Relaxed structures: ZrRuPtSi2

In ZrRuPtSi2, every Zr atom was replaced by Ti or Hf. Each began in the structure of ZrRuPtSi2, and the atoms and the lattice relaxed within its symmetry.

ZrRuPtSi2 (I-4m2), relaxed in MS2 (VASP):
{"group": "I-4m2", "cell": {"a": 3.942, "c": 9.898}, "sites": [["Pt", "2c", 0, 0.5, 0.25], ["Ru", "2d", 0, 0.5, 0.75], ["Si", "4e", 0, 0, 0.3848], ["Zr", "2a", 0, 0, 0]]}

HfRuPtSi2 (I-4m2), relaxed in MS2 (VASP):
{"group": "I-4m2", "cell": {"a": 3.929, "c": 9.83}, "sites": [["Hf", "2a", 0, 0, 0], ["Pt", "2c", 0, 0.5, 0.25], ["Ru", "2d", 0, 0.5, 0.75], ["Si", "4e", 0, 0, 0.3856]]}

TiRuPtSi2 (I-4m2), held on the lattice of ZrRuPtSi2, relaxed in PBE (VASP):
{"group": "I-4m2", "cell": {"a": 3.976, "c": 9.989}, "sites": [["Pt", "2c", 0, 0.5, 0.25], ["Ru", "2d", 0, 0.5, 0.75], ["Si", "4e", 0, 0, 0.3843], ["Ti", "2a", 0, 0, 0]]}
